Relaxed structures: BeS

The amount of As in BeS was varied, by putting it in place of one S atom in cells of 54, 32 and 16 atoms. In each cell the atoms and the lattice relaxed.

As substituting for S in BeS (F-43m), 3.7% As, spin-polarized, relaxed in r2SCAN (our DFT code):
{"group": "F-43m", "cell": {"a": 14.642}, "sites": [["As", "4a", 0, 0, 0], ["Be", "4d", 0.25, 0.25, 0.75], ["Be", "16e", 0.0833, 0.0833, 0.4167], ["Be", "16e", 0.0871, 0.0871, 0.0871], ["Be", "24g", 0.0834, 0.25, 0.25], ["Be", "48h", 0.0833, 0.0833, 0.7498], ["S", "16e", 0.1667, 0.1667, 0.6667], ["S", "16e", 0.1667, 0.1667, 0.3333], ["S", "24f", 0, 0, 0.3334], ["S", "48h", 0.0002, 0.1676, 0.8324]]}

As substituting for S in BeS (F-43m), 3.7% As, spin-polarized, relaxed in PBE (VASP):
{"group": "F-43m", "cell": {"a": 14.668}, "sites": [["As", "4a", 0, 0, 0], ["Be", "4c", 0.25, 0.25, 0.25], ["Be", "16e", 0.0833, 0.0833, 0.5833], ["Be", "16e", 0.0873, 0.0873, 0.9127], ["Be", "24g", 0.0834, 0.25, 0.75], ["Be", "48h", 0.0833, 0.0833, 0.2502], ["S", "16e", 0.1667, 0.1667, 0.3333], ["S", "16e", 0.1667, 0.1667, 0.6667], ["S", "24f", 0, 0, 0.3334], ["S", "48h", 0.0002, 0.1676, 0.1676]]}

As substituting for S in BeS (F-43m), 6.25% As, spin-polarized, relaxed in r2SCAN (our DFT code):
{"group": "I-43m", "cell": {"a": 9.774}, "sites": [["As", "2a", 0, 0, 0], ["Be", "8c", 0.13, 0.13, 0.13], ["Be", "24g", 0.1241, 0.1241, 0.6252], ["S", "6b", 0, 0, 0.5], ["S", "24g", 0.0001, 0.2515, 0.7485]]}

As substituting for S in BeS (F-43m), 6.25% As, spin-polarized, relaxed in PBE (VASP):
{"group": "I-43m", "cell": {"a": 9.792}, "sites": [["As", "2a", 0, 0, 0], ["Be", "8c", 0.1304, 0.1304, 0.1304], ["Be", "24g", 0.1241, 0.1241, 0.6251], ["S", "6b", 0, 0, 0.5], ["S", "24g", 0.0001, 0.2516, 0.7484]]}

As substituting for S in BeS (F-43m), 6.25% As, spin-polarized, relaxed in PBEsol (ABINIT):
{"group": "I-43m", "cell": {"a": 9.711}, "sites": [["As", "2a", 0, 0, 0], ["Be", "8c", 0.1303, 0.1303, 0.1303], ["Be", "24g", 0.1241, 0.1241, 0.6252], ["S", "6b", 0, 0, 0.5], ["S", "24g", 0.0002, 0.2515, 0.7485]]}
